Relaxed structures: LiThNSe

Shear strain was applied to LiThNSe between [11-20] and [1-100]. The strain is the decrease of the right angle between them, in hundredths of a radian. Indices refer to the conventional cell of the ordered crystal (R-3m). Only the atoms relaxed in the strained cells.

LiThNSe (R-3m), relaxed in r2SCAN+SOC:
{"group": "R-3m", "cell": {"a": 4.072, "c": 31.934}, "sites": [["Li", "6c", 0, 0, 0.1943], ["N", "6c", 0, 0, 0.305], ["Se", "6c", 0, 0, 0.1123], ["Th", "6c", 0, 0, 0.3788]]}

LiThNSe (R-3m), relaxed in PBE0-1/3:
{"group": "R-3m", "cell": {"a": 4.056, "c": 31.784}, "sites": [["Li", "6c", 0, 0, 0.1944], ["N", "6c", 0, 0, 0.305], ["Se", "6c", 0, 0, 0.1123], ["Th", "6c", 0, 0, 0.3786]]}

LiThNSe (R-3m), +2.25% shear strain between [11-20] and [1-100], relaxed in HSE06:
{"group": "P-1", "cell": {"a": 4.021, "b": 4.061, "c": 10.854, "alpha": 79.36, "beta": 79.4, "gamma": 60.97}, "sites": [["Li", "2i", 0.1947, 0.1984, 0.4166], ["N", "2i", 0.3049, 0.3028, 0.0849], ["Se", "2i", 0.1122, 0.1128, 0.6631], ["Th", "2i", 0.3786, 0.3777, 0.8641]]}

LiThNSe (R-3m), +2.25% shear strain between [11-20] and [1-100], relaxed in PBEsol:
{"group": "P-1", "cell": {"a": 4.001, "b": 4.041, "c": 10.761, "alpha": 79.32, "beta": 79.36, "gamma": 60.97}, "sites": [["Li", "2i", 0.1947, 0.1991, 0.4166], ["N", "2i", 0.3048, 0.3025, 0.0854], ["Se", "2i", 0.1119, 0.1118, 0.6639], ["Th", "2i", 0.379, 0.3778, 0.8629]]}

LiThNSe (R-3m), +2.25% shear strain between [11-20] and [1-100], relaxed in r2SCAN:
{"group": "P-1", "cell": {"a": 4.036, "b": 4.076, "c": 10.892, "alpha": 79.36, "beta": 79.39, "gamma": 60.97}, "sites": [["Li", "2i", 0.1945, 0.1983, 0.417], ["N", "2i", 0.305, 0.3028, 0.0849], ["Se", "2i", 0.1122, 0.1129, 0.6629], ["Th", "2i", 0.3787, 0.3778, 0.8637]]}

LiThNSe (R-3m), +2.25% shear strain between [11-20] and [1-100], relaxed in PBE0-1/3:
{"group": "P-1", "cell": {"a": 4.017, "b": 4.057, "c": 10.846, "alpha": 79.36, "beta": 79.4, "gamma": 60.97}, "sites": [["Li", "2i", 0.1946, 0.1984, 0.4168], ["N", "2i", 0.3049, 0.3027, 0.0849], ["Se", "2i", 0.1122, 0.1128, 0.663], ["Th", "2i", 0.3786, 0.3778, 0.8642]]}

LiThNSe (R-3m), +4.5% shear strain between [11-20] and [1-100], relaxed in HSE06:
{"group": "P-1", "cell": {"a": 3.982, "b": 4.062, "c": 10.849, "alpha": 79.49, "beta": 79.57, "gamma": 61.95}, "sites": [["Li", "2i", 0.1952, 0.2022, 0.4167], ["N", "2i", 0.3047, 0.3006, 0.0849], ["Se", "2i", 0.1118, 0.1135, 0.663], ["Th", "2i", 0.3785, 0.3769, 0.8642]]}

LiThNSe (R-3m), +4.5% shear strain between [11-20] and [1-100], relaxed in PBEsol:
{"group": "P-1", "cell": {"a": 3.962, "b": 4.042, "c": 10.756, "alpha": 79.46, "beta": 79.53, "gamma": 61.95}, "sites": [["Li", "2i", 0.1953, 0.2035, 0.4167], ["N", "2i", 0.3045, 0.3002, 0.0854], ["Se", "2i", 0.1115, 0.1117, 0.6638], ["Th", "2i", 0.3789, 0.3765, 0.8629]]}

LiThNSe (R-3m), +4.5% shear strain between [11-20] and [1-100], relaxed in r2SCAN:
{"group": "P-1", "cell": {"a": 3.997, "b": 4.077, "c": 10.887, "alpha": 79.49, "beta": 79.57, "gamma": 61.95}, "sites": [["Li", "2i", 0.1951, 0.202, 0.417], ["N", "2i", 0.3047, 0.3006, 0.0848], ["Se", "2i", 0.1119, 0.1136, 0.6628], ["Th", "2i", 0.3786, 0.3769, 0.8637]]}

LiThNSe (R-3m), +4.5% shear strain between [11-20] and [1-100], relaxed in PBE0-1/3:
{"group": "P-1", "cell": {"a": 3.977, "b": 4.057, "c": 10.841, "alpha": 79.5, "beta": 79.57, "gamma": 61.95}, "sites": [["Li", "2i", 0.1952, 0.2021, 0.4169], ["N", "2i", 0.3047, 0.3006, 0.0849], ["Se", "2i", 0.1119, 0.1135, 0.6629], ["Th", "2i", 0.3785, 0.377, 0.8642]]}

LiThNSe (R-3m), +6.75% shear strain between [11-20] and [1-100], relaxed in HSE06:
{"group": "P-1", "cell": {"a": 3.943, "b": 4.063, "c": 10.844, "alpha": 79.63, "beta": 79.74, "gamma": 62.93}, "sites": [["Li", "2i", 0.1962, 0.2057, 0.4169], ["N", "2i", 0.3043, 0.2985, 0.0848], ["Se", "2i", 0.1113, 0.1143, 0.6628], ["Th", "2i", 0.3783, 0.376, 0.8642]]}

LiThNSe (R-3m), +6.75% shear strain between [11-20] and [1-100], relaxed in PBEsol:
{"group": "P-1", "cell": {"a": 3.923, "b": 4.043, "c": 10.751, "alpha": 79.59, "beta": 79.71, "gamma": 62.93}, "sites": [["Li", "2i", 0.1964, 0.2077, 0.4168], ["N", "2i", 0.3042, 0.298, 0.0853], ["Se", "2i", 0.111, 0.1119, 0.6636], ["Th", "2i", 0.3787, 0.3753, 0.8629]]}

LiThNSe (R-3m), +6.75% shear strain between [11-20] and [1-100], relaxed in r2SCAN:
{"group": "P-1", "cell": {"a": 3.957, "b": 4.078, "c": 10.883, "alpha": 79.63, "beta": 79.74, "gamma": 62.93}, "sites": [["Li", "2i", 0.196, 0.2055, 0.4172], ["N", "2i", 0.3043, 0.2986, 0.0848], ["Se", "2i", 0.1114, 0.1144, 0.6626], ["Th", "2i", 0.3785, 0.3759, 0.8638]]}

LiThNSe (R-3m), +6.75% shear strain between [11-20] and [1-100], relaxed in r2SCAN+SOC:
{"group": "P-1", "cell": {"a": 3.953, "b": 4.074, "c": 10.887, "alpha": 79.64, "beta": 79.76, "gamma": 62.93}, "sites": [["Li", "2i", 0.196, 0.2054, 0.4172], ["N", "2i", 0.3042, 0.2984, 0.0849], ["Se", "2i", 0.1114, 0.1147, 0.6626], ["Th", "2i", 0.3785, 0.3758, 0.8638]]}

LiThNSe (R-3m), +6.75% shear strain between [11-20] and [1-100], relaxed in PBE0-1/3:
{"group": "P-1", "cell": {"a": 3.938, "b": 4.059, "c": 10.836, "alpha": 79.63, "beta": 79.75, "gamma": 62.93}, "sites": [["Li", "2i", 0.1961, 0.2057, 0.4171], ["N", "2i", 0.3042, 0.2985, 0.0849], ["Se", "2i", 0.1113, 0.1144, 0.6627], ["Th", "2i", 0.3783, 0.3762, 0.8643]]}
